Relaxed structures: TaB2

In TaB2, a fraction x of the Ta atoms was replaced by V. Every composition used one cell of 6 atoms with 2 of these sites, and the atoms and the lattice relaxed.

TaB2 (Cmmm), relaxed in PBE (VASP):
{"group": "Cmmm", "cell": {"a": 3.102, "b": 5.366, "c": 3.328}, "sites": [["B", "4j", 0, 0.3335, 0.5], ["Ta", "2a", 0, 0, 0]]}

TaB2 (Cmmm), relaxed in rSCAN (VASP):
{"group": "Cmmm", "cell": {"a": 3.089, "b": 5.343, "c": 3.318}, "sites": [["B", "4j", 0, 0.3336, 0.5], ["Ta", "2a", 0, 0, 0]]}

TaVB4 (Immm), relaxed in rSCAN (VASP):
{"group": "Immm", "cell": {"a": 3.041, "b": 5.262, "c": 6.396}, "sites": [["B", "8l", 0, 0.3336, 0.2529], ["Ta", "2c", 0, 0, 0.5], ["V", "2a", 0, 0, 0]]}

VB2 (P6/mmm), relaxed in PBE (VASP):
{"group": "P6/mmm", "cell": {"a": 2.997, "c": 3.028}, "sites": [["B", "2d", "1/3", "2/3", 0.5], ["V", "1a", 0, 0, 0]]}
